Computed properties of Zn6Se2Te3S (C2)

This crystal was modelled from Pb3SeTe2 (Immm) by replacing Pb by Sn, then replacing 25% of the Te by S in an ordered pattern, then replacing Sn by Zn.

Structure relaxed by PBEsol in our DFT code. Also run on that structure: TASK (VASP). Relaxed separately: r2SCAN (our DFT code).

Computing times, on virtual CPUs of a shared AMD EPYC server
Method | k-points | One run
PBEsol (our DFT code) | 5×5×4 | 85 s on 1 CPU
r2SCAN (our DFT code) | 5×5×4 | 84 s on 1 CPU
TASK (VASP) | 5×5×4 | not given
One run is the wall time to compute the 12-atom cell from scratch, at fixed geometry with those k-points, plus any analysis of its bands, orbitals and charges, which differs between methods.

The formation energy's elemental references include the S8 molecule. TASK is a meta-GGA for band gaps, whose exchange depends strongly on the kinetic energy density, with LDA correlation. The density of states is a broadened average over interpolated bands, and can be 20% or more from the value at the Fermi level itself.

data_Zn6Se2Te3S
_symmetry_space_group_name_H-M 'C2'
_symmetry_Int_Tables_number 5
_cell_length_a 6.658
_cell_length_b 11.818
_cell_length_c 6.645
_cell_angle_alpha 90
_cell_angle_beta 110.38
_cell_angle_gamma 90
loop_
_atom_site_label
_atom_site_fract_x
_atom_site_fract_y
_atom_site_fract_z
Se1 0 0.2584 0.5
Se2 0 0.7383 0
S1 0 0.9273 0.5
Te1 0 0.4081 0
Te2 0 0.6006 0.5
Te3 0 0.0613 0
Zn1 0.2789 0.2709 0.2661
Zn2 0.2308 0.0886 0.7379
Zn3 0.2195 0.8936 0.255

Property | PBEsol | r2SCAN | TASK
Formation energy (eV/atom) | −0.284 | −0.383 | n/a
Volume per atom (Å³) | 20.42 | 21.30 | n/a
Density of states within 0.4 eV of E_F (states/eV per atom) | 0.29 | 0.19 | 0.12
Highest phonon at Γ (cm⁻¹) | 203 | 211 | n/a

It has no band gap in PBEsol, and the states at the Fermi level are mainly Te p and Se p. The machine-learned potential SevenNet-l3i5 has no result, as it relaxes the crystal to another structure.

At 0 K, PBEsol finds it unstable, with imaginary vibration at the zone centre (down to 66i cm⁻¹).